Relaxed structures: Cr2ZrTi2CN4

In Cr2ZrTi2CN4, every N atom was replaced by O or P. Each began in the structure of Cr2ZrTi2CN4, and the atoms and the lattice relaxed within its symmetry.

Cr2ZrTi2CN4 (Imm2), spin-polarized, relaxed in r2SCAN (VASP):
{"group": "Imm2", "cell": {"a": 3.056, "b": 4.319, "c": 15.173}, "sites": [["C", "2a", 0, 0, 0.0002], ["Cr", "2b", 0, 0.5, 0.4053], ["Cr", "2b", 0, 0.5, 0.5984], ["N", "2a", 0, 0, 0.195], ["N", "2a", 0, 0, 0.4056], ["N", "2a", 0, 0, 0.6007], ["N", "2a", 0, 0, 0.797], ["Ti", "2b", 0, 0.5, 0.0029], ["Ti", "2b", 0, 0.5, 0.1925], ["Zr", "2b", 0, 0.5, 0.8024]]}

Cr2ZrTi2CN4 (Imm2), spin-polarized, relaxed in PBEsol (VASP):
{"group": "Imm2", "cell": {"a": 3.015, "b": 4.28, "c": 14.934}, "sites": [["C", "2a", 0, 0, 0.9998], ["Cr", "2b", 0, 0.5, 0.4082], ["Cr", "2b", 0, 0.5, 0.5982], ["N", "2a", 0, 0, 0.1924], ["N", "2a", 0, 0, 0.4066], ["N", "2a", 0, 0, 0.6003], ["N", "2a", 0, 0, 0.7968], ["Ti", "2b", 0, 0.5, 0.003], ["Ti", "2b", 0, 0.5, 0.193], ["Zr", "2b", 0, 0.5, 0.8017]]}

Cr2ZrTi2CO4 (Imm2), spin-polarized, unstable to distortion according to a learned potential, relaxed in PBEsol (VASP) (doubtful):
{"group": "Imm2", "cell": {"a": 2.927, "b": 4.26, "c": 15.787}, "sites": [["C", "2a", 0, 0, 0.0012], ["Cr", "2b", 0, 0.5, 0.4208], ["Cr", "2b", 0, 0.5, 0.5821], ["O", "2a", 0, 0, 0.1867], ["O", "2a", 0, 0, 0.4055], ["O", "2a", 0, 0, 0.6019], ["O", "2a", 0, 0, 0.8021], ["Ti", "2b", 0, 0.5, 0.0036], ["Ti", "2b", 0, 0.5, 0.2007], ["Zr", "2b", 0, 0.5, 0.7954]]}

Cr2ZrTi2CP4 (Imm2), spin-polarized, unstable to distortion according to a learned potential, relaxed in PBEsol (VASP):
{"group": "Imm2", "cell": {"a": 3.251, "b": 4.832, "c": 17.597}, "sites": [["C", "2a", 0, 0, 0.9992], ["Cr", "2b", 0, 0.5, 0.4305], ["Cr", "2b", 0, 0.5, 0.5689], ["P", "2a", 0, 0, 0.1729], ["P", "2a", 0, 0, 0.4021], ["P", "2a", 0, 0, 0.6056], ["P", "2a", 0, 0, 0.8196], ["Ti", "2b", 0, 0.5, 0.0029], ["Ti", "2b", 0, 0.5, 0.21], ["Zr", "2b", 0, 0.5, 0.7884]]}

Cr2ZrTi2CO4 (Imm2), held on the lattice of Cr2ZrTi2CN4, spin-polarized, relaxed in r2SCAN (VASP) (doubtful):
{"group": "Imm2", "cell": {"a": 3.056, "b": 4.319, "c": 15.173}, "sites": [["C", "2a", 0, 0, 0], ["Cr", "2b", 0, 0.5, 0.411], ["Cr", "2b", 0, 0.5, 0.5892], ["O", "2a", 0, 0, 0.1875], ["O", "2a", 0, 0, 0.4045], ["O", "2a", 0, 0, 0.603], ["O", "2a", 0, 0, 0.8037], ["Ti", "2b", 0, 0.5, 0.0032], ["Ti", "2b", 0, 0.5, 0.2026], ["Zr", "2b", 0, 0.5, 0.7952]]}

Cr2ZrTi2CO4 (Imm2), held on the lattice of Cr2ZrTi2CN4, spin-polarized, relaxed in PBEsol (VASP) (doubtful):
{"group": "Imm2", "cell": {"a": 3.015, "b": 4.28, "c": 14.935}, "sites": [["C", "2a", 0, 0, 0.9998], ["Cr", "2b", 0, 0.5, 0.4162], ["Cr", "2b", 0, 0.5, 0.5836], ["O", "2a", 0, 0, 0.1874], ["O", "2a", 0, 0, 0.4057], ["O", "2a", 0, 0, 0.6025], ["O", "2a", 0, 0, 0.8034], ["Ti", "2b", 0, 0.5, 0.0038], ["Ti", "2b", 0, 0.5, 0.2019], ["Zr", "2b", 0, 0.5, 0.7959]]}
